Relaxed structures: RuGe

Hydrostatic pressure was applied to RuGe. The atoms and the lattice relaxed at each pressure.

RuGe (P213), relaxed in PBEsol (CP2K):
{"group": "P2_13", "cell": {"a": 4.873}, "sites": [["Ge", "4a", 0.0865, 0.0865, 0.0865], ["Ru", "4a", 0.1208, 0.6208, 0.8792]]}

RuGe (P213), at 1.5 GPa, relaxed in r2SCAN (VASP):
{"group": "P2_13", "cell": {"a": 4.844}, "sites": [["Ge", "4a", 0.0865, 0.0865, 0.0865], ["Ru", "4a", 0.1218, 0.6218, 0.8782]]}

RuGe (P213), at 1.5 GPa, relaxed in PBE (GPAW):
{"group": "P2_13", "cell": {"a": 4.874}, "sites": [["Ge", "4a", 0.0867, 0.0867, 0.0867], ["Ru", "4a", 0.1211, 0.6211, 0.8789]]}

RuGe (P213), at 3 GPa, relaxed in r2SCAN (VASP):
{"group": "P2_13", "cell": {"a": 4.832}, "sites": [["Ge", "4a", 0.0868, 0.0868, 0.0868], ["Ru", "4a", 0.1211, 0.6211, 0.8789]]}

RuGe (P213), at 3 GPa, relaxed in PBE (GPAW):
{"group": "P2_13", "cell": {"a": 4.861}, "sites": [["Ge", "4a", 0.087, 0.087, 0.087], ["Ru", "4a", 0.1204, 0.6204, 0.8796]]}

RuGe (P213), at 6 GPa, relaxed in r2SCAN (VASP):
{"group": "P2_13", "cell": {"a": 4.809}, "sites": [["Ge", "4a", 0.0873, 0.0873, 0.0873], ["Ru", "4a", 0.1198, 0.6198, 0.8802]]}

RuGe (P213), at 6 GPa, relaxed in PBE (GPAW):
{"group": "P2_13", "cell": {"a": 4.837}, "sites": [["Ge", "4a", 0.0876, 0.0876, 0.0876], ["Ru", "4a", 0.1192, 0.6192, 0.8808]]}

RuGe (P213), at 6 GPa, relaxed in PBEsol (CP2K):
{"group": "P2_13", "cell": {"a": 4.825}, "sites": [["Ge", "4a", 0.0876, 0.0876, 0.0876], ["Ru", "4a", 0.1183, 0.6183, 0.8817]]}
